Relaxed structures: Ga2AlP3

In Ga2AlP3, a fraction x of the P atoms was replaced by As. Every composition used one cell of 12 atoms with 6 of these sites, and the atoms and the lattice relaxed.

Ga4Al2As3P3 (C2), relaxed in LDA (GPAW):
{"group": "C2", "cell": {"a": 5.536, "b": 16.578, "c": 5.536, "beta": 90.0}, "sites": [["Al", "4c", 0.2397, 0.75, 0.7474], ["As", "2a", 0, 0.1672, 0], ["As", "2b", 0, 0.3338, 0.5], ["As", "2b", 0, 0.9989, 0.5], ["Ga", "4c", 0.2416, 0.5833, 0.2525], ["Ga", "4c", 0.2494, 0.4167, 0.7633], ["P", "2a", 0, 0.5011, 0], ["P", "2a", 0, 0.8322, 0], ["P", "2b", 0, 0.6669, 0.5]]}

Ga4Al2As3P3 (C2), relaxed in r2SCAN (our DFT code):
{"group": "C2", "cell": {"a": 5.567, "b": 16.675, "c": 5.566, "beta": 90.0}, "sites": [["Al", "4c", 0.2401, 0.25, 0.2474], ["As", "2a", 0, 0.499, 0], ["As", "2a", 0, 0.8341, 0], ["As", "2b", 0, 0.6669, 0.5], ["Ga", "4c", 0.2407, 0.0831, 0.7524], ["Ga", "4c", 0.2496, 0.9169, 0.2636], ["P", "2a", 0, 0.1665, 0], ["P", "2b", 0, 0.0009, 0.5], ["P", "2b", 0, 0.3326, 0.5]]}

Ga4Al2As5P (C222), relaxed in r2SCAN (our DFT code):
{"group": "C222", "cell": {"a": 5.635, "b": 16.9, "c": 5.635}, "sites": [["Al", "4k", 0.25, 0.25, 0.7473], ["As", "2c", 0, 0.5, 0.5], ["As", "4g", 0, 0.3337, 0], ["As", "4h", 0, 0.1653, 0.5], ["Ga", "8l", 0.2451, 0.0812, 0.2443], ["P", "2a", 0, 0, 0]]}

Ga2AlAs3 (I-4m2), relaxed in LDA (GPAW):
{"group": "I-4m2", "cell": {"a": 3.985, "c": 16.889}, "sites": [["Al", "2a", 0, 0, 0], ["As", "2c", 0, 0.5, 0.25], ["As", "4f", 0, 0.5, 0.5831], ["Ga", "4e", 0, 0, 0.3333]]}
